Relaxed structures: MoNiB2

Films of MoNiB2 with (010) faces were cut to different thicknesses. Each has the bulk's composition, and bare surfaces. Indices refer to the conventional cell of the ordered crystal (P21/m). The in-plane lattice was held at the bulk's, and all atoms relaxed.

MoNiB2 (P21/m), relaxed in r2SCAN+rVV10:
{"group": "P2_1/m", "cell": {"a": 3.682, "b": 3.028, "c": 6.599, "beta": 97.06}, "sites": [["B", "2e", 0.1111, 0.25, 0.4737], ["B", "2e", 0.4888, 0.75, 0.9363], ["Mo", "2e", 0.0408, 0.75, 0.182], ["Ni", "2e", 0.4144, 0.75, 0.6354]]}

The (010) surface of MoNiB2 (P21/m), 4.5 Å film, relaxed in r2SCAN:
12
Lattice="6.6089 -0.0037 0 -0.4497 3.6608 0 0 0 16.0246" pbc="T T F"
Ni 2.166 2.134 6.395
B 3.155 0.399 6.491
B 0.181 1.848 6.574
Mo 5.017 3.575 6.669
Mo 1.198 0.205 8.012
Ni 3.91 1.474 8.012
B 5.901 1.791 8.012
B 2.981 3.172 8.012
Mo 5.017 3.575 9.356
B 3.155 0.399 9.534
B 0.181 1.848 9.45
Ni 2.166 2.134 9.629

The (010) surface of MoNiB2 (P21/m), 4.5 Å film, relaxed in PBEsol:
12
Lattice="6.5969 -0.0009 0 -0.4473 3.6419 0 0 0 16.0246" pbc="T T F"
Ni 2.162 2.126 6.398
B 3.149 0.402 6.494
B 0.188 1.851 6.585
Mo 5 3.54 6.669
Mo 1.192 0.193 8.012
Ni 3.909 1.473 8.012
B 5.886 1.78 8.012
B 2.989 3.167 8.012
B 0.188 1.851 9.439
Mo 5 3.54 9.356
B 3.149 0.402 9.531
Ni 2.162 2.126 9.627

The (010) surface of MoNiB2 (P21/m), 4.5 Å film, relaxed in r2SCAN+rVV10:
12
Lattice="6.5995 -0.005 0 -0.4497 3.6542 0 0 0 16.0246" pbc="T T F"
Ni 2.162 2.13 6.395
B 3.152 0.399 6.487
B 0.18 1.846 6.573
Mo 5.007 3.562 6.667
Mo 1.197 0.206 8.012
Ni 3.904 1.471 8.012
B 5.893 1.786 8.012
B 2.976 3.166 8.012
Mo 5.007 3.562 9.357
B 3.152 0.399 9.537
B 0.18 1.846 9.452
Ni 2.162 2.13 9.63

The (010) surface of MoNiB2 (P21/m), 6.0 Å film, relaxed in r2SCAN:
16
Lattice="6.6089 -0.0037 0 -0.4497 3.6608 0 0 0 17.5369" pbc="T T F"
Ni 2.182 2.121 6.423
B 3.159 0.397 6.484
B 0.19 1.858 6.577
Mo 5.008 3.566 6.7
Mo 1.187 0.128 7.927
Ni 3.961 1.499 8.025
B 5.92 1.772 8.045
B 3.065 3.223 7.979
B 0.239 1.885 9.492
Ni 2.198 2.158 9.512
B 3.094 0.434 9.558
Mo 4.972 3.529 9.61
Mo 1.151 0.091 10.837
B 5.969 1.799 10.96
Ni 3.977 1.536 11.114
B 3.001 3.26 11.052

The (010) surface of MoNiB2 (P21/m), 6.0 Å film, relaxed in PBEsol:
16
Lattice="6.5969 -0.0009 0 -0.4473 3.6419 0 0 0 17.5369" pbc="T T F"
Ni 2.184 2.12 6.431
B 3.156 0.406 6.492
B 0.199 1.853 6.586
Mo 4.997 3.537 6.707
Mo 1.183 0.136 7.933
Ni 3.962 1.493 8.034
B 5.911 1.769 8.044
B 3.06 3.211 7.981
B 0.238 1.872 9.492
Ni 2.188 2.148 9.503
B 3.089 0.43 9.556
Mo 4.967 3.505 9.604
Mo 1.152 0.104 10.83
B 5.951 1.788 10.951
B 2.994 3.235 11.045
Ni 3.966 1.521 11.106

The (010) surface of MoNiB2 (P21/m), 6.0 Å film, relaxed in r2SCAN+rVV10:
16
Lattice="6.5995 -0.005 0 -0.4497 3.6542 0 0 0 17.5369" pbc="T T F"
Ni 2.178 2.118 6.425
B 3.155 0.398 6.482
B 0.188 1.854 6.575
Mo 4.999 3.556 6.698
Mo 1.185 0.13 7.932
Ni 3.955 1.495 8.026
B 5.912 1.769 8.046
B 3.058 3.217 7.978
B 0.238 1.881 9.491
Ni 2.194 2.154 9.511
B 3.091 0.433 9.558
Mo 4.964 3.52 9.605
Mo 1.15 0.093 10.839
B 5.962 1.795 10.962
Ni 3.971 1.531 11.112
B 2.994 3.252 11.055

The (010) surface of MoNiB2 (P21/m), 7.6 Å film, relaxed in r2SCAN:
20
Lattice="6.6089 -0.0037 0 -0.4497 3.6608 0 0 0 19.0492" pbc="T T F"
Ni 2.169 2.129 6.411
B 3.184 0.415 6.469
B 0.172 1.855 6.581
Mo 4.986 3.576 6.637
Mo 1.176 0.144 7.947
Ni 3.968 1.508 8.046
B 5.929 1.775 8.042
B 3.054 3.226 7.963
B 3.048 0.393 9.525
B 0.2 1.857 9.525
Ni 2.144 2.151 9.525
Mo 4.997 3.526 9.525
Ni 3.968 1.508 11.003
B 5.929 1.775 11.007
Mo 1.176 0.144 11.103
B 3.054 3.226 11.086
Mo 4.986 3.576 12.412
B 0.172 1.855 12.468
B 3.184 0.415 12.58
Ni 2.169 2.129 12.638

The (010) surface of MoNiB2 (P21/m), 7.6 Å film, relaxed in PBEsol:
20
Lattice="6.5969 -0.0009 0 -0.4473 3.6419 0 0 0 19.0492" pbc="T T F"
Ni 2.169 2.127 6.421
B 3.179 0.423 6.48
B 0.178 1.848 6.589
Mo 4.977 3.543 6.646
Mo 1.171 0.146 7.959
B 5.918 1.77 8.043
B 3.048 3.211 7.969
Ni 3.966 1.5 8.056
B 3.041 0.39 9.525
B 0.198 1.846 9.525
Ni 2.135 2.138 9.525
Mo 4.988 3.506 9.525
Ni 3.966 1.5 10.993
B 5.918 1.77 11.006
Mo 1.171 0.146 11.09
B 3.048 3.211 11.08
Mo 4.977 3.543 12.403
B 0.178 1.848 12.461
B 3.179 0.423 12.569
Ni 2.169 2.127 12.628

The (010) surface of MoNiB2 (P21/m), 7.6 Å film, relaxed in r2SCAN+rVV10:
20
Lattice="6.5995 -0.005 0 -0.4497 3.6542 0 0 0 19.0492" pbc="T T F"
Ni 2.165 2.126 6.414
B 3.18 0.416 6.468
B 0.17 1.85 6.579
Mo 4.978 3.565 6.638
Mo 1.176 0.145 7.955
Ni 3.963 1.504 8.049
B 5.92 1.771 8.043
B 3.048 3.218 7.964
B 3.044 0.393 9.525
B 0.201 1.854 9.525
Ni 2.142 2.146 9.525
Mo 4.987 3.516 9.525
Ni 3.963 1.504 11
B 5.92 1.771 11.006
Mo 1.176 0.145 11.094
B 3.048 3.218 11.086
Mo 4.978 3.565 12.411
B 0.17 1.85 12.47
B 3.18 0.416 12.581
Ni 2.165 2.126 12.635

The (010) surface of MoNiB2 (P21/m), 9.1 Å film, relaxed in r2SCAN:
24
Lattice="6.6089 -0.0037 0 -0.4497 3.6608 0 0 0 20.5614" pbc="T T F"
Ni 2.202 2.128 6.411
B 3.179 0.403 6.465
B 0.208 1.862 6.596
Mo 5 3.554 6.688
Mo 1.187 0.154 7.864
Ni 3.968 1.502 8.036
B 5.936 1.778 8.046
B 3.053 3.22 7.966
B 3.063 0.393 9.512
B 0.195 1.86 9.526
Ni 2.14 2.143 9.528
Mo 4.992 3.521 9.53
Mo 1.167 0.136 11.032
Ni 4.019 1.515 11.033
B 5.964 1.797 11.036
B 3.096 3.264 11.049
B 0.224 1.879 12.515
Ni 2.191 2.155 12.526
B 3.106 0.438 12.595
Mo 4.972 3.503 12.697
Mo 1.16 0.103 13.874
B 5.951 1.796 13.965
B 2.98 3.254 14.096
Ni 3.957 1.529 14.15

The (010) surface of MoNiB2 (P21/m), 9.1 Å film, relaxed in PBEsol:
24
Lattice="6.5969 -0.0009 0 -0.4473 3.6419 0 0 0 20.5614" pbc="T T F"
Ni 2.203 2.126 6.421
B 3.18 0.412 6.478
B 0.215 1.855 6.606
Mo 4.992 3.531 6.695
Mo 1.185 0.155 7.883
Ni 3.967 1.496 8.048
B 5.926 1.773 8.049
B 3.048 3.206 7.973
B 3.058 0.393 9.516
B 0.195 1.85 9.528
Ni 2.134 2.132 9.53
Mo 4.988 3.504 9.532
Mo 1.162 0.138 11.029
Ni 4.016 1.509 11.031
B 5.954 1.791 11.034
B 3.092 3.248 11.045
B 0.223 1.868 12.513
Ni 2.182 2.145 12.514
B 3.102 0.435 12.589
Mo 4.965 3.486 12.678
Mo 1.157 0.11 13.866
B 5.934 1.786 13.955
Ni 3.947 1.516 14.14
B 2.97 3.229 14.084

The (010) surface of MoNiB2 (P21/m), 9.1 Å film, relaxed in r2SCAN+rVV10:
24
Lattice="6.5995 -0.005 0 -0.4497 3.6542 0 0 0 20.5614" pbc="T T F"
Ni 2.197 2.125 6.415
B 3.177 0.405 6.465
B 0.205 1.858 6.597
Mo 4.991 3.545 6.688
Mo 1.186 0.155 7.874
Ni 3.962 1.499 8.04
B 5.926 1.774 8.049
B 3.047 3.213 7.967
B 3.058 0.393 9.514
B 0.196 1.858 9.527
Ni 2.137 2.139 9.53
Mo 4.984 3.513 9.531
Mo 1.165 0.136 11.031
Ni 4.013 1.511 11.032
B 5.954 1.792 11.035
B 3.092 3.256 11.048
B 0.223 1.875 12.513
Ni 2.188 2.151 12.522
B 3.103 0.436 12.594
Mo 4.964 3.494 12.687
Mo 1.158 0.105 13.873
B 5.944 1.791 13.965
Ni 3.953 1.524 14.146
B 2.973 3.244 14.097
